Relaxed structures: MnFeCo

Superlattices of MnFeCo and MnFeNi were built with (001) interfaces. Each has n planes of Co and then n of Ni, and n was varied. Each stands free: its atoms and lattice relaxed, so the two kinds of layer share one in-plane lattice. The two pure crystals are given unstrained, in the same structure.

Mn2Fe2CoNi (P4mm), 2 + 2 superlattice, spin-polarized, relaxed in PBEsol (VASP):
{"group": "P4mm", "cell": {"a": 2.78, "c": 17.357}, "sites": [["Co", "1a", 0, 0, 0.8285], ["Co", "1b", 0.5, 0.5, 0.5836], ["Fe", "1a", 0, 0, 0.1666], ["Fe", "1a", 0, 0, 0.6623], ["Fe", "1b", 0.5, 0.5, 0.4258], ["Fe", "1b", 0.5, 0.5, 0.9086], ["Mn", "1a", 0, 0, 0.4997], ["Mn", "1a", 0, 0, 0.9971], ["Mn", "1b", 0.5, 0.5, 0.2571], ["Mn", "1b", 0.5, 0.5, 0.7463], ["Ni", "1a", 0, 0, 0.3407], ["Ni", "1b", 0.5, 0.5, 0.0836]]}
